Relaxed structures: Cd2SSe

Films of Cd2SSe were cut with (001), (010) or (100) faces. Each has the bulk's composition, and bare surfaces. Indices refer to the conventional cell of the ordered crystal (Pmmn). On the cubic axes of the simpler crystal in which S and Se aren't told apart, (001) is of the type {110}, (010) is of the type {100} and (100) is of the type {110}. The in-plane lattice was held at the bulk's, and all atoms relaxed.

The (001) surface of Cd2SSe (Pmmn), 7.8 Å film, relaxed in r2SCAN:
8
Lattice="3.9333 0 0 0 5.5786 0 0 0 18.8293" pbc="T T F"
Se 1.967 0 6.356
Cd 1.967 2.789 6.865
Cd 0 0 8.186
S 0 2.789 8.509
S 1.967 0 10.32
Cd 1.967 2.789 10.643
Cd 0 0 11.965
Se 0 2.789 12.473

The (001) surface of Cd2SSe (Pmmn), 7.8 Å film, relaxed in PBEsol:
8
Lattice="3.8892 0 0 0 5.5237 0 0 0 18.8293" pbc="T T F"
Se 1.945 0 6.388
Cd 1.945 2.762 6.884
Cd 0 0 8.218
S 0 2.762 8.535
S 1.945 0 10.294
Cd 1.945 2.762 10.611
Cd 0 0 11.945
Se 0 2.762 12.441

The (010) surface of Cd2SSe (Pmmn), 11.0 Å film, relaxed in r2SCAN:
16
Lattice="7.8815 0 0 0 3.9333 0 0 0 21.2856" pbc="T T F"
Se 6.889 1.967 6.32
S 2.968 1.967 6.447
Cd 1.059 0 6.607
Cd 4.857 0 6.629
Cd 6.837 1.967 9.103
Cd 3.011 1.967 9.172
Se 1.002 0 9.323
S 4.904 0 9.27
S 2.977 1.967 12.016
Se 6.879 1.967 11.963
Cd 4.87 0 12.114
Cd 1.044 0 12.183
Cd 3.024 1.967 14.657
Cd 6.822 1.967 14.679
S 4.913 0 14.838
Se 0.993 0 14.966

The (010) surface of Cd2SSe (Pmmn), 11.0 Å film, relaxed in PBEsol:
16
Lattice="7.8053 0 0 0 3.8892 0 0 0 21.2856" pbc="T T F"
Se 6.82 1.945 6.347
S 2.939 1.945 6.495
Cd 1.051 0 6.652
Cd 4.806 0 6.671
Cd 6.764 1.945 9.101
Cd 2.983 1.945 9.186
S 4.857 0 9.297
Se 0.985 0 9.35
Se 6.821 1.945 11.935
S 2.948 1.945 11.989
Cd 4.823 0 12.1
Cd 1.041 0 12.184
Cd 2.999 1.945 14.615
Cd 6.754 1.945 14.634
S 4.866 0 14.79
Se 0.985 0 14.938

The (100) surface of Cd2SSe (Pmmn), 9.7 Å film, relaxed in r2SCAN:
20
Lattice="5.5786 0 0 0 7.8815 0 0 0 20.7785" pbc="T T F"
Se 0 6.984 6.371
S 0 3.056 6.486
Cd 2.789 6.807 6.649
Cd 2.789 2.989 6.669
Cd 0 1.114 8.258
Cd 0 4.935 8.261
Se 2.789 0.954 8.416
S 2.789 4.88 8.417
S 0 2.806 10.389
Cd 2.789 3.014 10.389
Se 0 6.704 10.389
Cd 2.789 6.789 10.389
Se 2.789 0.954 12.362
S 2.789 4.88 12.361
Cd 0 1.114 12.521
Cd 0 4.935 12.518
Cd 2.789 2.989 14.109
Cd 2.789 6.807 14.13
S 0 3.056 14.293
Se 0 6.984 14.407

The (100) surface of Cd2SSe (Pmmn), 9.7 Å film, relaxed in PBEsol:
20
Lattice="5.5237 0 0 0 7.8053 0 0 0 20.7785" pbc="T T F"
Se 0 6.839 6.444
S 0 2.969 6.546
Cd 2.762 2.973 6.699
Cd 2.762 6.757 6.676
Cd 0 1.055 8.299
Cd 0 4.839 8.335
S 2.762 4.857 8.442
Se 2.762 0.968 8.454
S 0 2.928 10.389
Cd 2.762 3.006 10.389
Cd 2.762 6.723 10.389
Se 0 6.785 10.389
Se 2.762 0.968 12.324
S 2.762 4.857 12.336
Cd 0 4.839 12.443
Cd 0 1.055 12.479
Cd 2.762 2.973 14.079
Cd 2.762 6.757 14.102
S 0 2.969 14.232
Se 0 6.839 14.335
